Relaxed structures: SnSi2Ge3

In SnSi2Ge3, one Sn atom in 4 was replaced by Fe, In or Bi. All runs used one cell of 24 atoms, in which the atoms and the lattice relaxed.

Fe substituting for Sn in SnSi2Ge3 (P3m1), 1 in 4, spin-polarized, relaxed in PBEsol:
{"group": "P3m1", "cell": {"a": 7.919, "c": 9.99}, "sites": [["Fe", "1a", 0, 0, 0.9871], ["Ge", "1a", 0, 0, 0.7501], ["Ge", "1b", "1/3", "2/3", 0.1015], ["Ge", "1c", "2/3", "1/3", 0.4116], ["Ge", "3d", 0.0005, 0.5003, 0.7328], ["Ge", "3d", 0.1665, 0.333, 0.4198], ["Ge", "3d", 0.2862, 0.1431, 0.1014], ["Si", "1b", "1/3", "2/3", 0.3404], ["Si", "1c", "2/3", "1/3", 0.6543], ["Si", "3d", 0.1638, 0.3276, 0.661], ["Si", "3d", 0.3309, 0.1654, 0.3393], ["Sn", "3d", 0.5053, 0.0106, 0.9973]]}

In substituting for Sn in SnSi2Ge3 (P3m1), 1 in 4, relaxed in PBEsol:
{"group": "P3m1", "cell": {"a": 8.034, "c": 10.061}, "sites": [["Ge", "1a", 0, 0, 0.7289], ["Ge", "1b", "1/3", "2/3", 0.1], ["Ge", "1c", "2/3", "1/3", 0.4199], ["Ge", "3d", 0, 0.5, 0.7348], ["Ge", "3d", 0.1678, 0.3356, 0.4174], ["Ge", "3d", 0.3244, 0.1622, 0.1065], ["In", "1a", 0, 0, 0.9856], ["Si", "1b", "1/3", "2/3", 0.337], ["Si", "1c", "2/3", "1/3", 0.659], ["Si", "3d", 0.1668, 0.3337, 0.6568], ["Si", "3d", 0.334, 0.167, 0.3425], ["Sn", "3d", 0.5028, 0.0055, 0.9985]]}

Bi substituting for Sn in SnSi2Ge3 (P3m1), 1 in 4, relaxed in PBEsol:
{"group": "P3m1", "cell": {"a": 8.124, "c": 10.017}, "sites": [["Bi", "1a", 0, 0, 0.998], ["Ge", "1a", 0, 0, 0.7189], ["Ge", "1b", "1/3", "2/3", 0.1043], ["Ge", "1c", "2/3", "1/3", 0.4182], ["Ge", "3d", 0.167, 0.334, 0.4164], ["Ge", "3d", 0.3474, 0.1737, 0.107], ["Ge", "3d", 0.5003, 0.0005, 0.7314], ["Si", "1b", "1/3", "2/3", 0.3424], ["Si", "1c", "2/3", "1/3", 0.6588], ["Si", "3d", 0.1682, 0.3364, 0.657], ["Si", "3d", 0.3335, 0.1667, 0.3454], ["Sn", "3d", 0.0043, 0.5021, 0.9959]]}
